Crystal record: Cu3AgO4 (Pmmm)

This crystal was built from AgO (C2/c) by replacing 75% of the Ag by Cu in an ordered pattern, then rearranging the Cu and Ag atoms into a pattern of space group Cmmm.

Method
Structure relaxed by r2SCAN in our DFT code. Also run on that structure: the hybrid HSE06 (our DFT code). Relaxed separately: PBEsol (our DFT code) and the machine-learned potential MACE-MPA-0.

Computing times, on virtual CPUs of a shared AMD EPYC server
Method | k-points | One run
r2SCAN (our DFT code) | 6×6×6 | 2 min on 1 CPU
r2SCAN (VASP) | 6×6×6 | not given
PBEsol (our DFT code) | 6×6×6 | 80 s on 1 CPU
r2SCAN (our DFT code, second run) | 6×6×6 | 2 min on 2 CPUs
HSE06 (our DFT code) | 6×6×6 | 1.9 min on 8 CPUs
MACE-MPA-0 | n/a | under 1 s on 1 CPU
PBEsol+DMFT (w2dynamics) | 12×6×6 | not given
One run is the wall time to compute the 16-atom cell from scratch, at fixed geometry with those k-points, plus any analysis of its bands, orbitals and charges, which differs between methods. DMFT's k-points and times are for primitive cells, which can have fewer atoms, and one run covers its bands and all the iterations of its loop.

HSE06 tends to make a metal's bands too wide and its moments too large, so a GGA is often nearer to measurement. The density of states is a broadened average over interpolated bands, and can be 20% or more from the value at the Fermi level itself. A review of the runs doubts the density of states, as the average over energy may be far from the value at the Fermi level itself, and can even change the other way.

Structure
data_Cu3AgO4
_symmetry_space_group_name_H-M 'Pmmm'
_symmetry_Int_Tables_number 47
_cell_length_a 3.079
_cell_length_b 5.312
_cell_length_c 5.677
_cell_angle_alpha 90
_cell_angle_beta 90
_cell_angle_gamma 90
loop_
_atom_site_label
_atom_site_fract_x
_atom_site_fract_y
_atom_site_fract_z
O1 0 0.222 0
O2 0 0.2541 0.5
Cu1 0 0 0.2588
Cu2 0.5 0.5 0.5
Ag1 0.5 0.5 0

Stability
At 0 K, MACE-MPA-0 finds no imaginary vibration at the zone centre. In r2SCAN another ordering, of space group Fmmm, lies 32 meV/atom lower.

Properties
Formation energy (eV/atom): r2SCAN gives −0.553, PBEsol gives −0.468, MACE-MPA-0 gives −0.586
Volume per atom (Å³): r2SCAN gives 11.61, PBEsol gives 11.50, MACE-MPA-0 gives 12.00
Bulk modulus (GPa): MACE-MPA-0 gives 119
Density of states within 0.4 eV of E_F (states/eV per atom): r2SCAN gives 0.52, HSE06 gives 0.36, PBEsol gives 0.54

It has no band gap in r2SCAN, and the states at the Fermi level are mainly O p and Cu d. It has none in HSE06 either. Dynamical mean-field theory (PBEsol+DMFT in w2dynamics; U = 9.4 eV and J = 0.98 eV on Cu d; a static U of 8 eV on O p) describes the paramagnet at 600 K. Such results depend on U and J, and some true Mott insulators stay metals. The paramagnet is a metal whose carriers scatter off the localised d electrons of Cu, so no mass enhancement is given. It has unscreened d moments of up to 0.9 μB.